Relaxed structures: W2Pt4Ni3

A uniaxial stress strained W2Pt4Ni3 along [100]. Positive strain is tensile. Indices refer to the conventional cell of the ordered crystal (C2/m). The atoms and the rest of the lattice relaxed, so that the only stress is the imposed one.

W2Pt4Ni3 (C2/m), relaxed in PBEsol:
{"group": "C2/m", "cell": {"a": 8.577, "b": 3.77, "c": 7.965, "beta": 109.02}, "sites": [["Ni", "2a", 0, 0, 0], ["Ni", "4i", 0.1737, 0.5, 0.5546], ["Pt", "4i", 0.0089, 0, 0.3351], ["Pt", "4i", 0.1643, 0.5, 0.8896], ["W", "4i", 0.1731, 0.5, 0.2346]]}

W2Pt4Ni3 (C2/m), -2.4% uniaxial strain along [100], relaxed in r2SCAN:
{"group": "C2/m", "cell": {"a": 8.405, "b": 3.832, "c": 7.987, "beta": 107.98}, "sites": [["Ni", "2a", 0, 0, 0], ["Ni", "4i", 0.1717, 0.5, 0.5532], ["Pt", "4i", 0.0082, 0, 0.3337], ["Pt", "4i", 0.1649, 0.5, 0.8904], ["W", "4i", 0.173, 0.5, 0.2359]]}

W2Pt4Ni3 (C2/m), -2.4% uniaxial strain along [100], relaxed in PBEsol:
{"group": "C2/m", "cell": {"a": 8.371, "b": 3.815, "c": 7.959, "beta": 108.08}, "sites": [["Ni", "2a", 0, 0, 0], ["Ni", "4i", 0.1712, 0.5, 0.5532], ["Pt", "4i", 0.008, 0, 0.334], ["Pt", "4i", 0.165, 0.5, 0.8904], ["W", "4i", 0.1728, 0.5, 0.2353]]}

W2Pt4Ni3 (C2/m), -1.2% uniaxial strain along [100], relaxed in r2SCAN:
{"group": "C2/m", "cell": {"a": 8.508, "b": 3.808, "c": 7.99, "beta": 108.49}, "sites": [["Ni", "2a", 0, 0, 0], ["Ni", "4i", 0.173, 0.5, 0.554], ["Pt", "4i", 0.0087, 0, 0.3343], ["Pt", "4i", 0.1646, 0.5, 0.89], ["W", "4i", 0.1733, 0.5, 0.2355]]}

W2Pt4Ni3 (C2/m), -1.2% uniaxial strain along [100], relaxed in PBEsol:
{"group": "C2/m", "cell": {"a": 8.474, "b": 3.792, "c": 7.963, "beta": 108.59}, "sites": [["Ni", "2a", 0, 0, 0], ["Ni", "4i", 0.1724, 0.5, 0.5539], ["Pt", "4i", 0.0084, 0, 0.3346], ["Pt", "4i", 0.1646, 0.5, 0.89], ["W", "4i", 0.173, 0.5, 0.2349]]}

W2Pt4Ni3 (C2/m), +1.2% uniaxial strain along [100], relaxed in r2SCAN:
{"group": "C2/m", "cell": {"a": 8.715, "b": 3.762, "c": 7.995, "beta": 109.27}, "sites": [["Ni", "2a", 0, 0, 0], ["Ni", "4i", 0.1757, 0.5, 0.5556], ["Pt", "4i", 0.0097, 0, 0.3354], ["Pt", "4i", 0.1639, 0.5, 0.8893], ["W", "4i", 0.1735, 0.5, 0.2347]]}

W2Pt4Ni3 (C2/m), +1.2% uniaxial strain along [100], relaxed in PBEsol:
{"group": "C2/m", "cell": {"a": 8.68, "b": 3.747, "c": 7.967, "beta": 109.38}, "sites": [["Ni", "2a", 0, 0, 0], ["Ni", "4i", 0.175, 0.5, 0.5553], ["Pt", "4i", 0.0093, 0, 0.3356], ["Pt", "4i", 0.164, 0.5, 0.8893], ["W", "4i", 0.1731, 0.5, 0.2341]]}

W2Pt4Ni3 (C2/m), +2.4% uniaxial strain along [100], relaxed in r2SCAN:
{"group": "C2/m", "cell": {"a": 8.818, "b": 3.738, "c": 7.996, "beta": 109.56}, "sites": [["Ni", "2a", 0, 0, 0], ["Ni", "4i", 0.1772, 0.5, 0.5564], ["Pt", "4i", 0.0103, 0, 0.336], ["Pt", "4i", 0.1637, 0.5, 0.889], ["W", "4i", 0.1735, 0.5, 0.2343]]}

W2Pt4Ni3 (C2/m), +2.4% uniaxial strain along [100], relaxed in PBEsol:
{"group": "C2/m", "cell": {"a": 8.783, "b": 3.725, "c": 7.969, "beta": 109.68}, "sites": [["Ni", "2a", 0, 0, 0], ["Ni", "4i", 0.1765, 0.5, 0.556], ["Pt", "4i", 0.0098, 0, 0.3362], ["Pt", "4i", 0.1637, 0.5, 0.8889], ["W", "4i", 0.1731, 0.5, 0.2337]]}

W2Pt4Ni3 (C2/m), +2.4% uniaxial strain along [100], other dimensions held, relaxed in r2SCAN:
{"group": "C2/m", "cell": {"a": 8.818, "b": 3.785, "c": 8.013, "beta": 109.34}, "sites": [["Ni", "2a", 0, 0, 0], ["Ni", "4i", 0.1773, 0.5, 0.5561], ["Pt", "4i", 0.01, 0, 0.335], ["Pt", "4i", 0.164, 0.5, 0.8891], ["W", "4i", 0.1735, 0.5, 0.2347]]}

W2Pt4Ni3 (C2/m), +2.4% uniaxial strain along [100], other dimensions held, relaxed in PBEsol:
{"group": "C2/m", "cell": {"a": 8.783, "b": 3.77, "c": 7.986, "beta": 109.45}, "sites": [["Ni", "2a", 0, 0, 0], ["Ni", "4i", 0.1766, 0.5, 0.5558], ["Pt", "4i", 0.0095, 0, 0.3352], ["Pt", "4i", 0.164, 0.5, 0.889], ["W", "4i", 0.1731, 0.5, 0.2341]]}
